Relaxed structures: InGaN2

One point defect at a time was put into strained InGaN2: N vacancy (next to 1 Ga and 3 In); Li interstitial. The perfect cell has 36 atoms. Its lattice was held, and the atoms relaxed.

A neutral N vacancy (next to 1 Ga and 3 In) in InGaN2 (P3m1), under +1% of biaxial strain in the (0001) plane (on the ordered crystal's own axes), 36-atom cell, relaxed in PBEsol (VASP):
{"group": "R3m", "cell": {"a": 10.163, "c": 16.403}, "sites": [["Ga", "3a", 0, 0, 0.2247], ["Ga", "3a", 0, 0, 0.5555], ["Ga", "3a", 0, 0, 0.8801], ["Ga", "18c", 0.0004, 0.3336, 0.2227], ["In", "9b", 0.1021, 0.2043, 0.0545], ["In", "9b", 0.1098, 0.5549, 0.3872], ["In", "9b", 0.1107, 0.5554, 0.0556], ["N", "3a", 0, 0, 0.3418], ["N", "3a", 0, 0, 0.6734], ["N", "9b", 0.1104, 0.2209, 0.8547], ["N", "9b", 0.1109, 0.5554, 0.1882], ["N", "9b", 0.1109, 0.2219, 0.1886], ["N", "18c", 0.0025, 0.3301, 0.0074]]}

A neutral Li interstitial in InGaN2 (P3m1), under +1% of biaxial strain in the (0001) plane (on the ordered crystal's own axes), 36-atom cell, relaxed in PBEsol (VASP):
{"group": "R3m", "cell": {"a": 10.163, "c": 16.403}, "sites": [["Ga", "9b", 0.1002, 0.5501, 0.7729], ["Ga", "9b", 0.109, 0.5545, 0.1104], ["Ga", "9b", 0.111, 0.2221, 0.7753], ["In", "9b", 0.2182, 0.4365, 0.9448], ["In", "9b", 0.2209, 0.4418, 0.2747], ["In", "9b", 0.2219, 0.1109, 0.9425], ["Li", "3a", 0, 0, 0.1798], ["N", "9b", 0.1075, 0.2149, 0.2253], ["N", "9b", 0.1099, 0.2199, 0.8927], ["N", "9b", 0.111, 0.5555, 0.2274], ["N", "9b", 0.2182, 0.1091, 0.4089], ["N", "9b", 0.2204, 0.1102, 0.0754], ["N", "9b", 0.2218, 0.4436, 0.4072]]}
